Relaxed structures: In4AsSb3

In In4AsSb3, every As atom was replaced by N or P. Each began in the structure of In4AsSb3, and the atoms and the lattice relaxed within its symmetry.

In4NSb3 (I222), unstable to distortion according to a learned potential, relaxed in PBEsol (VASP):
{"group": "I222", "cell": {"a": 3.264, "b": 7.755, "c": 14.871}, "sites": [["In", "8k", 0.2172, 0.308, 0.6049], ["N", "2b", 0, 0.5, 0.5], ["Sb", "2d", 0, 0.5, 0], ["Sb", "4i", 0, 0, 0.2629]]}
